Relaxed structures: Na3MnCPO7

In Na3MnCPO7, a fraction x of the P atoms was replaced by As. Every composition used one cell of 26 atoms with 2 of these sites, and the atoms and the lattice relaxed.

Na3MnCPO7 (P21/m), spin-polarized, relaxed in r2SCAN (VASP):
{"group": "P2_1/m", "cell": {"a": 5.093, "b": 6.692, "c": 8.965, "beta": 90.41}, "sites": [["C", "2e", 0.262, 0.25, 0.9396], ["Mn", "2e", 0.2236, 0.25, 0.6379], ["Na", "2e", 0.2395, 0.75, 0.9168], ["Na", "4f", 0.2467, 0.501, 0.2577], ["O", "2e", 0.0339, 0.25, 0.875], ["O", "2e", 0.1768, 0.75, 0.4333], ["O", "2e", 0.2803, 0.25, 0.0831], ["O", "2e", 0.3964, 0.25, 0.4278], ["O", "2e", 0.4713, 0.25, 0.8583], ["O", "4f", 0.2204, 0.5656, 0.6817], ["P", "2e", 0.3014, 0.75, 0.5898]]}

Na6Mn2C2AsPO14 (Pm), spin-polarized, relaxed in r2SCAN (VASP):
{"group": "Pm", "cell": {"a": 5.103, "b": 6.783, "c": 9.045, "beta": 90.49}, "sites": [["As", "1a", 0.6931, 0, 0.4109], ["C", "1a", 0.2651, 0, 0.9423], ["C", "1b", 0.7393, 0.5, 0.0589], ["Mn", "1a", 0.2246, 0, 0.6456], ["Mn", "1b", 0.779, 0.5, 0.3617], ["Na", "1a", 0.7639, 0, 0.0808], ["Na", "1b", 0.241, 0.5, 0.9157], ["Na", "2c", 0.2472, 0.2572, 0.2537], ["Na", "2c", 0.7518, 0.2528, 0.7458], ["O", "1a", 0.0377, 0, 0.8774], ["O", "1a", 0.2833, 0, 0.0844], ["O", "1a", 0.3605, 0, 0.4282], ["O", "1a", 0.4735, 0, 0.8612], ["O", "1a", 0.8215, 0, 0.5838], ["O", "1b", 0.1777, 0.5, 0.435], ["O", "1b", 0.5288, 0.5, 0.1375], ["O", "1b", 0.6059, 0.5, 0.5706], ["O", "1b", 0.723, 0.5, 0.9162], ["O", "1b", 0.9667, 0.5, 0.1232], ["O", "2c", 0.2259, 0.3174, 0.6816], ["O", "2c", 0.7807, 0.1973, 0.3071], ["P", "1b", 0.304, 0.5, 0.59]]}

Na3MnCAsO7 (P21/m), spin-polarized, relaxed in r2SCAN (VASP):
{"group": "P2_1/m", "cell": {"a": 5.114, "b": 6.872, "c": 9.129, "beta": 90.47}, "sites": [["As", "2e", 0.3077, 0.75, 0.5887], ["C", "2e", 0.2648, 0.25, 0.9434], ["Mn", "2e", 0.2237, 0.25, 0.6468], ["Na", "2e", 0.2372, 0.75, 0.918], ["Na", "4f", 0.2461, 0.5012, 0.2505], ["O", "2e", 0.0379, 0.25, 0.8793], ["O", "2e", 0.1786, 0.75, 0.4173], ["O", "2e", 0.2814, 0.25, 0.0846], ["O", "2e", 0.3601, 0.25, 0.4302], ["O", "2e", 0.474, 0.25, 0.8646], ["O", "4f", 0.2235, 0.5546, 0.6926]]}
